Relaxed structures: LaNb2Ru3

Biaxial strain was applied to LaNb2Ru3 in the (100) plane. Positive strain is tensile. Indices refer to the conventional cell of the ordered crystal (P4/mmm). The atoms and the rest of the lattice relaxed, so that the only stress is the imposed one.

LaNb2Ru3 (P4/mmm), relaxed in r2SCAN+SOC:
{"group": "P4/mmm", "cell": {"a": 3.169, "c": 10.753}, "sites": [["La", "1a", 0, 0, 0], ["Nb", "2g", 0, 0, 0.3455], ["Ru", "1d", 0.5, 0.5, 0.5], ["Ru", "2h", 0.5, 0.5, 0.2199]]}

LaNb2Ru3 (P4/mmm), +0.8% biaxial strain in the (100) plane, relaxed in r2SCAN:
{"group": "Pmmm", "cell": {"a": 3.154, "b": 3.193, "c": 10.844}, "sites": [["La", "1a", 0, 0, 0], ["Nb", "2q", 0, 0, 0.3459], ["Ru", "1h", 0.5, 0.5, 0.5], ["Ru", "2t", 0.5, 0.5, 0.2212]]}

LaNb2Ru3 (P4/mmm), +0.8% biaxial strain in the (100) plane, relaxed in PBEsol:
{"group": "Pmmm", "cell": {"a": 3.124, "b": 3.164, "c": 10.728}, "sites": [["La", "1a", 0, 0, 0], ["Nb", "2q", 0, 0, 0.3454], ["Ru", "1h", 0.5, 0.5, 0.5], ["Ru", "2t", 0.5, 0.5, 0.218]]}

LaNb2Ru3 (P4/mmm), +0.8% biaxial strain in the (100) plane, relaxed in r2SCAN+SOC:
{"group": "Pmmm", "cell": {"a": 3.155, "b": 3.195, "c": 10.839}, "sites": [["La", "1a", 0, 0, 0], ["Nb", "2q", 0, 0, 0.3459], ["Ru", "1h", 0.5, 0.5, 0.5], ["Ru", "2t", 0.5, 0.5, 0.2211]]}

LaNb2Ru3 (P4/mmm), +0.8% biaxial strain in the (100) plane, relaxed in HSE06:
{"group": "Pmmm", "cell": {"a": 3.144, "b": 3.184, "c": 10.796}, "sites": [["La", "1a", 0, 0, 0], ["Nb", "2q", 0, 0, 0.3458], ["Ru", "1h", 0.5, 0.5, 0.5], ["Ru", "2t", 0.5, 0.5, 0.2227]]}

LaNb2Ru3 (P4/mmm), +1.6% biaxial strain in the (100) plane, relaxed in r2SCAN:
{"group": "Pmmm", "cell": {"a": 3.141, "b": 3.218, "c": 10.93}, "sites": [["La", "1a", 0, 0, 0], ["Nb", "2q", 0, 0, 0.3464], ["Ru", "1h", 0.5, 0.5, 0.5], ["Ru", "2t", 0.5, 0.5, 0.2224]]}

LaNb2Ru3 (P4/mmm), +1.6% biaxial strain in the (100) plane, relaxed in PBEsol:
{"group": "Pmmm", "cell": {"a": 3.11, "b": 3.189, "c": 10.813}, "sites": [["La", "1a", 0, 0, 0], ["Nb", "2q", 0, 0, 0.3458], ["Ru", "1h", 0.5, 0.5, 0.5], ["Ru", "2t", 0.5, 0.5, 0.2192]]}

LaNb2Ru3 (P4/mmm), +1.6% biaxial strain in the (100) plane, relaxed in r2SCAN+SOC:
{"group": "Pmmm", "cell": {"a": 3.142, "b": 3.22, "c": 10.925}, "sites": [["La", "1a", 0, 0, 0], ["Nb", "2q", 0, 0, 0.3463], ["Ru", "1h", 0.5, 0.5, 0.5], ["Ru", "2t", 0.5, 0.5, 0.2224]]}

LaNb2Ru3 (P4/mmm), +1.6% biaxial strain in the (100) plane, relaxed in HSE06:
{"group": "Pmmm", "cell": {"a": 3.132, "b": 3.209, "c": 10.881}, "sites": [["La", "1a", 0, 0, 0], ["Nb", "2q", 0, 0, 0.3462], ["Ru", "1h", 0.5, 0.5, 0.5], ["Ru", "2t", 0.5, 0.5, 0.224]]}

LaNb2Ru3 (P4/mmm), +2.4% biaxial strain in the (100) plane, relaxed in r2SCAN:
{"group": "Pmmm", "cell": {"a": 3.128, "b": 3.244, "c": 11.016}, "sites": [["La", "1a", 0, 0, 0], ["Nb", "2q", 0, 0, 0.3468], ["Ru", "1h", 0.5, 0.5, 0.5], ["Ru", "2t", 0.5, 0.5, 0.2238]]}

LaNb2Ru3 (P4/mmm), +2.4% biaxial strain in the (100) plane, relaxed in PBEsol:
{"group": "Pmmm", "cell": {"a": 3.096, "b": 3.214, "c": 10.898}, "sites": [["La", "1a", 0, 0, 0], ["Nb", "2q", 0, 0, 0.3462], ["Ru", "1h", 0.5, 0.5, 0.5], ["Ru", "2t", 0.5, 0.5, 0.2205]]}

LaNb2Ru3 (P4/mmm), +2.4% biaxial strain in the (100) plane, relaxed in r2SCAN+SOC:
{"group": "Pmmm", "cell": {"a": 3.129, "b": 3.245, "c": 11.011}, "sites": [["La", "1a", 0, 0, 0], ["Nb", "2q", 0, 0, 0.3468], ["Ru", "1h", 0.5, 0.5, 0.5], ["Ru", "2t", 0.5, 0.5, 0.2237]]}

LaNb2Ru3 (P4/mmm), +2.4% biaxial strain in the (100) plane, relaxed in HSE06:
{"group": "Pmmm", "cell": {"a": 3.119, "b": 3.235, "c": 10.967}, "sites": [["La", "1a", 0, 0, 0], ["Nb", "2q", 0, 0, 0.3467], ["Ru", "1h", 0.5, 0.5, 0.5], ["Ru", "2t", 0.5, 0.5, 0.2253]]}

LaNb2Ru3 (P4/mmm), +2.4% biaxial strain in the (100) plane, other dimensions held, relaxed in r2SCAN:
{"group": "Pmmm", "cell": {"a": 3.168, "b": 3.244, "c": 11.016}, "sites": [["La", "1a", 0, 0, 0], ["Nb", "2q", 0, 0, 0.347], ["Ru", "1h", 0.5, 0.5, 0.5], ["Ru", "2t", 0.5, 0.5, 0.2247]]}

LaNb2Ru3 (P4/mmm), +2.4% biaxial strain in the (100) plane, other dimensions held, relaxed in PBEsol:
{"group": "Pmmm", "cell": {"a": 3.139, "b": 3.214, "c": 10.898}, "sites": [["La", "1a", 0, 0, 0], ["Nb", "2q", 0, 0, 0.3464], ["Ru", "1h", 0.5, 0.5, 0.5], ["Ru", "2t", 0.5, 0.5, 0.2218]]}

LaNb2Ru3 (P4/mmm), +2.4% biaxial strain in the (100) plane, other dimensions held, relaxed in r2SCAN+SOC:
{"group": "Pmmm", "cell": {"a": 3.169, "b": 3.245, "c": 11.011}, "sites": [["La", "1a", 0, 0, 0], ["Nb", "2q", 0, 0, 0.3469], ["Ru", "1h", 0.5, 0.5, 0.5], ["Ru", "2t", 0.5, 0.5, 0.2247]]}

LaNb2Ru3 (P4/mmm), +2.4% biaxial strain in the (100) plane, other dimensions held, relaxed in HSE06:
{"group": "Pmmm", "cell": {"a": 3.159, "b": 3.235, "c": 10.967}, "sites": [["La", "1a", 0, 0, 0], ["Nb", "2q", 0, 0, 0.3468], ["Ru", "1h", 0.5, 0.5, 0.5], ["Ru", "2t", 0.5, 0.5, 0.226]]}
